Relaxed structures: ScGeTe

Films of ScGeTe with (100) faces were cut to different thicknesses. Each has the bulk's composition, and bare surfaces. Indices refer to the conventional cell of the ordered crystal (P4/nmm). The in-plane lattice was held at the bulk's, and all atoms relaxed.

ScGeTe (P4/nmm), relaxed in r2SCAN:
{"group": "P4/nmm", "origin": 2, "cell": {"a": 3.865, "c": 8.943}, "sites": [["Ge", "2a", 0.25, 0.75, 0], ["Sc", "2c", 0.25, 0.25, 0.7464], ["Te", "2c", 0.25, 0.25, 0.3685]]}

The (100) surface of ScGeTe (P4/nmm), 5.7 Å film, relaxed in r2SCAN:
9
Lattice="3.8646 0 0 0 8.9485 0 0 0 16.8325" pbc="T T F"
Te 0 3.474 6.226
Sc 0 6.505 6.663
Ge 1.932 0.097 6.753
Sc 1.932 2.546 8.416
Te 1.932 5.452 8.416
Ge 0 8.678 8.416
Ge 1.932 0.097 10.079
Sc 0 6.505 10.169
Te 0 3.474 10.606

The (100) surface of ScGeTe (P4/nmm), 5.7 Å film, relaxed in PBEsol:
9
Lattice="3.8325 0 0 0 8.6826 0 0 0 16.8325" pbc="T T F"
Te 0 3.362 6.283
Sc 0 6.35 6.66
Ge 1.916 8.629 6.706
Ge 0 0.07 8.416
Sc 1.916 2.379 8.416
Te 1.916 5.287 8.416
Ge 1.916 8.629 10.127
Sc 0 6.35 10.172
Te 0 3.362 10.549

The (100) surface of ScGeTe (P4/nmm), 9.6 Å film, relaxed in r2SCAN:
15
Lattice="3.8646 0 0 0 8.9485 0 0 0 20.6649" pbc="T T F"
Te 0 3.561 6.158
Sc 0 6.487 6.735
Ge 1.932 8.699 6.673
Sc 1.932 2.408 8.153
Ge 0 0.102 8.267
Te 1.932 5.564 8.549
Ge 1.932 0.084 10.332
Te 0 3.117 10.332
Sc 0 6.83 10.332
Te 1.932 5.564 12.116
Ge 0 0.102 12.398
Sc 1.932 2.408 12.512
Sc 0 6.487 13.93
Ge 1.932 8.699 13.992
Te 0 3.561 14.507

The (100) surface of ScGeTe (P4/nmm), 9.6 Å film, relaxed in PBEsol:
15
Lattice="3.8325 0 0 0 8.6826 0 0 0 20.6649" pbc="T T F"
Te 0 3.414 6.23
Sc 0 6.329 6.719
Ge 1.916 8.512 6.68
Sc 1.916 2.313 8.227
Ge 0 0.064 8.337
Te 1.916 5.397 8.524
Ge 1.916 0.061 10.332
Te 0 3.114 10.332
Sc 0 6.55 10.332
Te 1.916 5.397 12.141
Ge 0 0.064 12.328
Sc 1.916 2.313 12.438
Sc 0 6.329 13.946
Ge 1.916 8.512 13.985
Te 0 3.414 14.435

The (100) surface of ScGeTe (P4/nmm), 13.4 Å film, relaxed in r2SCAN:
21
Lattice="3.8646 0 0 0 8.9485 0 0 0 24.4974" pbc="T T F"
Te 0 3.581 6.111
Sc 0 6.547 6.714
Ge 1.932 8.756 6.655
Sc 1.932 2.405 8.092
Ge 0 0.052 8.276
Te 1.932 5.572 8.493
Te 0 3.221 10.239
Sc 0 6.713 10.382
Ge 1.932 8.942 10.391
Ge 0 0.022 12.249
Sc 1.932 2.261 12.249
Te 1.932 5.61 12.249
Sc 0 6.713 14.115
Ge 1.932 8.942 14.107
Te 0 3.221 14.258
Te 1.932 5.572 16.004
Ge 0 0.052 16.222
Sc 1.932 2.405 16.406
Sc 0 6.547 17.784
Ge 1.932 8.756 17.842
Te 0 3.581 18.386

The (100) surface of ScGeTe (P4/nmm), 13.4 Å film, relaxed in PBEsol:
21
Lattice="3.8325 0 0 0 8.6826 0 0 0 24.4974" pbc="T T F"
Te 0 3.422 6.221
Sc 0 6.365 6.713
Ge 1.916 8.528 6.68
Sc 1.916 2.303 8.212
Ge 0 0.035 8.351
Te 1.916 5.396 8.494
Te 0 3.19 10.28
Ge 1.916 0.003 10.382
Sc 0 6.481 10.379
Ge 0 0.033 12.249
Sc 1.916 2.224 12.249
Te 1.916 5.446 12.249
Ge 1.916 0.003 14.115
Sc 0 6.481 14.119
Te 0 3.19 14.217
Te 1.916 5.396 16.004
Ge 0 0.035 16.147
Sc 1.916 2.303 16.285
Sc 0 6.365 17.785
Ge 1.916 8.528 17.817
Te 0 3.422 18.277

The (100) surface of ScGeTe (P4/nmm), 17.2 Å film, relaxed in r2SCAN:
27
Lattice="3.8646 0 0 0 8.9485 0 0 0 28.3299" pbc="T T F"
Te 0 3.57 6.041
Sc 0 6.463 6.67
Ge 1.932 8.614 6.656
Sc 1.932 2.45 8.017
Ge 0 0.134 8.195
Te 1.932 5.587 8.5
Te 0 3.189 10.183
Sc 0 6.765 10.383
Ge 1.932 8.937 10.424
Sc 1.932 2.283 12.211
Te 1.932 5.638 12.215
Ge 0 0.049 12.252
Te 0 3.352 14.165
Sc 0 6.664 14.165
Ge 1.932 8.94 14.165
Ge 0 0.049 16.078
Sc 1.932 2.283 16.118
Te 1.932 5.638 16.115
Sc 0 6.765 17.947
Ge 1.932 8.937 17.906
Te 0 3.189 18.147
Te 1.932 5.587 19.83
Ge 0 0.134 20.134
Sc 1.932 2.45 20.313
Sc 0 6.463 21.659
Ge 1.932 8.614 21.674
Te 0 3.57 22.289

The (100) surface of ScGeTe (P4/nmm), 17.2 Å film, relaxed in PBEsol:
27
Lattice="3.8325 0 0 0 8.6826 0 0 0 28.3299" pbc="T T F"
Te 0 3.422 6.198
Sc 0 6.338 6.707
Ge 1.916 8.466 6.7
Sc 1.916 2.322 8.2
Ge 0 0.08 8.339
Te 1.916 5.395 8.503
Te 0 3.173 10.267
Sc 0 6.502 10.393
Ge 1.916 8.672 10.409
Sc 1.916 2.228 12.237
Te 1.916 5.453 12.241
Ge 0 0.033 12.262
Te 0 3.262 14.165
Sc 0 6.452 14.165
Ge 1.916 8.676 14.165
Ge 0 0.033 16.068
Sc 1.916 2.228 16.093
Te 1.916 5.453 16.089
Sc 0 6.502 17.937
Ge 1.916 8.672 17.921
Te 0 3.173 18.063
Te 1.916 5.395 19.827
Ge 0 0.08 19.991
Sc 1.916 2.322 20.13
Sc 0 6.338 21.623
Ge 1.916 8.466 21.63
Te 0 3.422 22.132
